Ti3PdAg2 (P4/mmm)

This crystal was derived from Sc3PdAg2 (P4/mmm) by replacing Sc by Ti.

How was it computed?
The geometry is from r2SCAN (our DFT code, 500 eV cutoff) under symmetry constraints. Single-point runs followed with the hybrid HSE06 (our DFT code).

Computing times, on virtual CPUs of a shared AMD EPYC server
Method | k-points | One run
r2SCAN (our DFT code) | 11×11×4 | 77 s on 1 CPU
r2SCAN+SOC (VASP) | 11×11×4 | not given
r2SCAN+D3(BJ)-ATM (our DFT code) | 11×11×4 | 45 s on 1 CPU
HSE06 (our DFT code) | 9×9×3 | 72 s on 6 CPUs
One run is the wall time to compute the 6-atom cell from scratch, at fixed geometry with those k-points, plus any analysis of its bands, orbitals and charges, which differs between methods.

The cell's proportions changed by 42% as it relaxed. r2SCAN tends to overstate a metal's moments. The plasma energy is the unscreened one, from the bands' slopes on the Fermi surface, which was sampled on a fine grid of its own, and not on the k-mesh. It is not the plasmon's energy, which is shifted by transitions between bands. Among metals that have been measured, Drude fits to optical data mostly come within 10% of such values for simple and noble metals. They are up to about 40% lower for transition metals and their compounds, and lower still for strongly correlated ones. The mean over directions is a root mean square. HSE06 tends to make a metal's bands too wide and its moments too large, so a GGA is often nearer to measurement. The spins were started parallel, and another order may lie lower.

Where are the atoms?
data_Ti3PdAg2
_symmetry_space_group_name_H-M 'P4/mmm'
_symmetry_Int_Tables_number 123
_cell_length_a 2.852
_cell_length_b 2.852
_cell_length_c 12.195
_cell_angle_alpha 90
_cell_angle_beta 90
_cell_angle_gamma 90
loop_
_atom_site_label
_atom_site_fract_x
_atom_site_fract_y
_atom_site_fract_z
Ti1 0 0 0
Ti2 0 0 0.3438
Pd1 0.5 0.5 0.5
Ag1 0.5 0.5 0.1713

What does the calculation predict?
Formation energy (eV/atom): r2SCAN gives −0.136
Spin moment per atom (μB): r2SCAN gives 0.51, HSE06 gives 0.66
Volume per atom (Å³): r2SCAN gives 16.53
Drude plasma energy (mean over directions), in eV: r2SCAN gives 4.56

It has no band gap in r2SCAN, and the states at the Fermi level are mainly Ti d. It has none in HSE06 either. All-electron LDA in the program FLEUR disagrees on the spin moment per atom, giving 0.00 μB. LDA in the program GPAW disagrees on the spin moment per atom, giving 0.00 μB. Local-orbital PBEsol in the program CP2K has no result, as it didn't converge within the allowed steps.

What is known of its stability?
At 0 K, PBEsol in the program VASP finds no imaginary vibration at the zone centre.